Relaxed structures: Ga2AsSb

Films of Ga2AsSb with (11-20) faces were cut to different thicknesses. Each has the bulk's composition, and bare surfaces. Indices refer to the conventional cell of the ordered crystal (R3m). On the cubic axes of the simpler crystal in which As and Sb aren't told apart, (11-20) is of the type {110}. The in-plane lattice was held at the bulk's, and all atoms relaxed.

The (11-20) surface of Ga2AsSb (R3m), 10.6 Å film, relaxed in PBE:
20
Lattice="7.3376 0.001 0 -2.4449 6.9153 0 0 0 21.4707" pbc="T T F"
Sb -1.276 6.135 6.095
As 3.602 2.601 6.445
Ga 5.784 3.63 6.901
Ga 3.467 0.2 7.088
Ga -2.397 6.781 8.475
Sb 0.113 2.52 8.592
Ga 2.649 3.411 8.623
As 2.571 5.966 8.67
As 3.751 2.535 10.735
Ga 6.105 3.348 10.735
Sb -1.151 6.002 10.735
Ga 1.414 6.891 10.735
Ga 2.649 3.411 12.847
As 2.571 5.966 12.8
Sb 0.113 2.52 12.879
Ga -2.397 6.781 12.996
Ga 3.467 0.2 14.382
Ga 5.784 3.63 14.57
As 3.602 2.601 15.026
Sb -1.276 6.135 15.376
